Computed properties of Sr2HgPBi (P21/m)

Sr2HgPBi was modelled from Sr2ZnPBi (P21/m) by replacing Zn by Hg.

Method
r2SCAN: meta-GGA DFT (our DFT code), gave the structure
HSE06: hybrid DFT (VASP), at the r2SCAN geometry
PBEsol: plane-wave DFT (our DFT code), relaxed for itself
MACE-MPA-0: machine-learned potential, relaxed for itself

Computing times, on virtual CPUs of a shared Intel Xeon server
Method | k-points | One run
r2SCAN (our DFT code) | 4×7×4 | 3.4 min on 1 CPU
r2SCAN (VASP) | 4×7×4 | not given
PBEsol (our DFT code) | 4×7×4 | 2.2 min on 1 CPU
r2SCAN+SOC (our DFT code) | 4×7×4 | 1.8 min on 4 CPUs
HSE06 (VASP) | 3×4×2 | not given
HISS (our DFT code) | 4×7×4 | 1.9 min on 6 CPUs
MACE-MPA-0 | n/a | under 1 s on 1 CPU
One run is the wall time to compute the 10-atom cell from scratch, at fixed geometry with those k-points, plus any analysis of its bands, orbitals and charges, which differs between methods.

Spin-orbit coupling is left out of the properties listed below, though the crystal holds Bi and Hg. The formation energy's elemental references include orthorhombic P.

Structure
The crystal is monoclinic (P21/m). Its primitive cell in extended XYZ format, in Å:
10
Lattice="7.9699 0 0.0685 0 4.5899 0 -2.7797 0 8.9995" pbc="T T T"
P 4.37 3.442 7.462
P 0.82 1.147 1.606
Hg 2.028 3.442 6.698
Hg 3.162 1.147 2.37
Sr 0.422 3.442 3.55
Sr 4.769 1.147 5.518
Sr -0.993 3.442 8.776
Sr 6.183 1.147 0.292
Bi 4.885 3.442 2.763
Bi 0.305 1.147 6.305

Properties
Property | Method and value
Band gap (eV) | r2SCAN gives 0.04, HSE06 gives 0.19, PBEsol gives 0.00
Formation energy (eV/atom) | r2SCAN gives −0.918, PBEsol gives −0.788, MACE-MPA-0 gives −0.767
Volume per atom (Å³) | r2SCAN gives 33.01, PBEsol gives 31.69, MACE-MPA-0 gives 33.76
Bulk modulus (GPa) | PBEsol gives 31, MACE-MPA-0 gives 31
Shear modulus (GPa) | PBEsol gives 16, MACE-MPA-0 gives 15
Debye temperature from elasticity (K) | PBEsol gives 167, MACE-MPA-0 gives 163

The r2SCAN gap is so narrow that the bands may be crossed or inverted.

Stability
At 0 K, PBEsol finds no imaginary vibration at the zone centre.